Crystal record: Ni2AuZn (Cmmm)

The starting structure is a calculated one from the Alexandria database (agm003171273).

Method
Our DFT code relaxed the cell in r2SCAN, with our DFT code's soft PAW datasets, plane waves to 500 eV, Gaussian smearing of 0.1 eV. A copy was also relaxed with the hybrid HSE06 (our DFT code).

Computing times, on virtual CPUs of a shared AMD EPYC server
Method | k-points | One run
r2SCAN (our DFT code) | 9×9×13 | 52 s on 1 CPU
r2SCAN (VASP) | 9×9×13 | not given
LAK (VASP) | 9×9×13 | not given
HSE06 (our DFT code) | 7×7×11 | 33 s on 4 CPUs
PBEsol+DMFT (w2dynamics) | 18×12×12 | not given
One run is the wall time to compute the 4-atom cell from scratch, at fixed geometry with those k-points, plus any analysis of its bands, orbitals and charges, which differs between methods. DMFT's k-points and times are for primitive cells, which can have fewer atoms, and one run covers its bands and all the iterations of its loop.

The properties listed below are for a state with no moment on Ni. The plasma energy is the unscreened one, from the bands' slopes on the Fermi surface, which was sampled on a fine grid of its own, and not on the k-mesh. It is not the plasmon's energy, which is shifted by transitions between bands. Among metals that have been measured, Drude fits to optical data mostly come within 10% of such values for simple and noble metals. They are up to about 40% lower for transition metals and their compounds, and lower still for strongly correlated ones. The mean over directions is a root mean square. Spin-orbit coupling can matter with Au: in tests on metals with 5d elements, it lowered the plasma energy by 5% typically and 17% at most. The product ρλ of resistivity and mean free path follows from the Fermi surface alone, which was sampled on a fine grid of its own, and not on the k-mesh. It assumes one mean free path λ for all electrons, and gives neither ρ nor λ by itself. The smaller it is, the less resistivity a thin film's or wire's surfaces add. As a guide to real films it is rough: among metals that have been measured, fits to resistivity against thickness match it for some, and are larger for most, at times tenfold. The mean over directions is a harmonic one. Spin-orbit coupling can matter with Au: in tests on W and Pt, it raised ρλ by 10 to 25%. HSE06 tends to make a metal's bands too wide and its moments too large, so a GGA is often nearer to measurement.

Properties
Formation energy (eV/atom): r2SCAN gives −0.048, HSE06 gives −0.032
Volume per atom (Å³): r2SCAN gives 12.88, HSE06 gives 13.01
Drude plasma energy (mean over directions), in eV: r2SCAN gives 4.85
Resistivity times mean free path, ρλ (mean over directions), in 10⁻¹⁶ Ω m²: r2SCAN gives 11.1

It has no band gap in r2SCAN, and the states at the Fermi level are mainly Ni d. It has none in HSE06 either. Local-orbital WC in the program SIESTA has no result, as its relaxation didn't settle in 14 steps. Dynamical mean-field theory (PBEsol+DMFT in w2dynamics; U = 8.5 eV and J = 0.93 eV on Ni d) describes the paramagnet at 600 K. Such results depend on U and J. The paramagnet is a Fermi liquid. It has a mass enhancement of 1.6 and no large unscreened d moment.

Stability
At 0 K, r2SCAN finds no imaginary vibration at the zone centre, though the machine-learned potential PET-OMat-S finds it unstable, with imaginary vibration in a supercell of 64 atoms (down to 28i cm⁻¹).

Structure
The crystal is orthorhombic, Cmmm (No. 65), with a = 5.443 Å, b = 6.667 Å, c = 2.839 Å. Its sites are Ni 4e (1/4, 1/4, 0); Zn 2d (0, 0, 1/2); Au 2c (0, 1/2, 1/2).